Relaxed structures: Cs3Rb3Bi2

In Cs3Rb3Bi2, every Rb atom was replaced by Na or K. Each began in the structure of Cs3Rb3Bi2, and the atoms and the lattice relaxed within its symmetry.

Cs3Na3Bi2 (P3m1), relaxed in PBEsol (GPAW):
{"group": "P3m1", "cell": {"a": 5.675, "c": 12.503}, "sites": [["Bi", "1a", 0, 0, 0.6861], ["Bi", "1b", "1/3", "2/3", 0.1689], ["Cs", "1a", 0, 0, 0.3268], ["Cs", "1a", 0, 0, 0.9983], ["Cs", "1b", "1/3", "2/3", 0.5081], ["Na", "1b", "1/3", "2/3", 0.7986], ["Na", "1c", "2/3", "1/3", 0.1625], ["Na", "1c", "2/3", "1/3", 0.7046]]}

Cs3Na3Bi2 (P3m1), relaxed in r2SCAN (VASP):
{"group": "P3m1", "cell": {"a": 5.689, "c": 13.089}, "sites": [["Bi", "1a", 0, 0, 0.6896], ["Bi", "1b", "1/3", "2/3", 0.1762], ["Cs", "1a", 0, 0, 0.0007], ["Cs", "1a", 0, 0, 0.328], ["Cs", "1b", "1/3", "2/3", 0.5066], ["Na", "1b", "1/3", "2/3", 0.7849], ["Na", "1c", "2/3", "1/3", 0.1672], ["Na", "1c", "2/3", "1/3", 0.7008]]}

Cs3K3Bi2 (P3m1), relaxed in PBEsol (GPAW):
{"group": "P3m1", "cell": {"a": 6.232, "c": 11.707}, "sites": [["Bi", "1a", 0, 0, 0.674], ["Bi", "1b", "1/3", "2/3", 0.161], ["Cs", "1a", 0, 0, 0.0015], ["Cs", "1a", 0, 0, 0.3331], ["Cs", "1b", "1/3", "2/3", 0.5052], ["K", "1b", "1/3", "2/3", 0.839], ["K", "1c", "2/3", "1/3", 0.1566], ["K", "1c", "2/3", "1/3", 0.6835]]}

Cs3K3Bi2 (P3m1), relaxed in r2SCAN (VASP):
{"group": "P3m1", "cell": {"a": 6.328, "c": 11.94}, "sites": [["Bi", "1a", 0, 0, 0.6755], ["Bi", "1b", "1/3", "2/3", 0.1605], ["Cs", "1a", 0, 0, 0.0021], ["Cs", "1a", 0, 0, 0.3327], ["Cs", "1b", "1/3", "2/3", 0.5058], ["K", "1b", "1/3", "2/3", 0.8384], ["K", "1c", "2/3", "1/3", 0.1552], ["K", "1c", "2/3", "1/3", 0.6838]]}

Cs3K3Bi2 (P3m1), held on the lattice of Cs3Rb3Bi2, relaxed in HSE06 (VASP):
{"group": "P3m1", "cell": {"a": 6.552, "c": 11.964}, "sites": [["Bi", "1a", 0, 0, 0.6727], ["Bi", "1b", "1/3", "2/3", 0.1597], ["Cs", "1a", 0, 0, 0.3324], ["Cs", "1a", 0, 0, 0.9995], ["Cs", "1b", "1/3", "2/3", 0.5066], ["K", "1b", "1/3", "2/3", 0.8426], ["K", "1c", "2/3", "1/3", 0.1562], ["K", "1c", "2/3", "1/3", 0.6842]]}

Cs3K3Bi2 (P3m1), held on the lattice of Cs3Rb3Bi2, relaxed in PBEsol (GPAW):
{"group": "P3m1", "cell": {"a": 6.437, "c": 11.728}, "sites": [["Bi", "1a", 0, 0, 0.6725], ["Bi", "1b", "1/3", "2/3", 0.1605], ["Cs", "1a", 0, 0, 0.0006], ["Cs", "1a", 0, 0, 0.3333], ["Cs", "1b", "1/3", "2/3", 0.5052], ["K", "1b", "1/3", "2/3", 0.8419], ["K", "1c", "2/3", "1/3", 0.1568], ["K", "1c", "2/3", "1/3", 0.6833]]}

Cs3K3Bi2 (P3m1), held on the lattice of Cs3Rb3Bi2, relaxed in r2SCAN (VASP):
{"group": "P3m1", "cell": {"a": 6.534, "c": 11.935}, "sites": [["Bi", "1a", 0, 0, 0.6736], ["Bi", "1b", "1/3", "2/3", 0.1597], ["Cs", "1a", 0, 0, 0.0014], ["Cs", "1a", 0, 0, 0.3328], ["Cs", "1b", "1/3", "2/3", 0.5059], ["K", "1b", "1/3", "2/3", 0.8415], ["K", "1c", "2/3", "1/3", 0.1555], ["K", "1c", "2/3", "1/3", 0.6835]]}
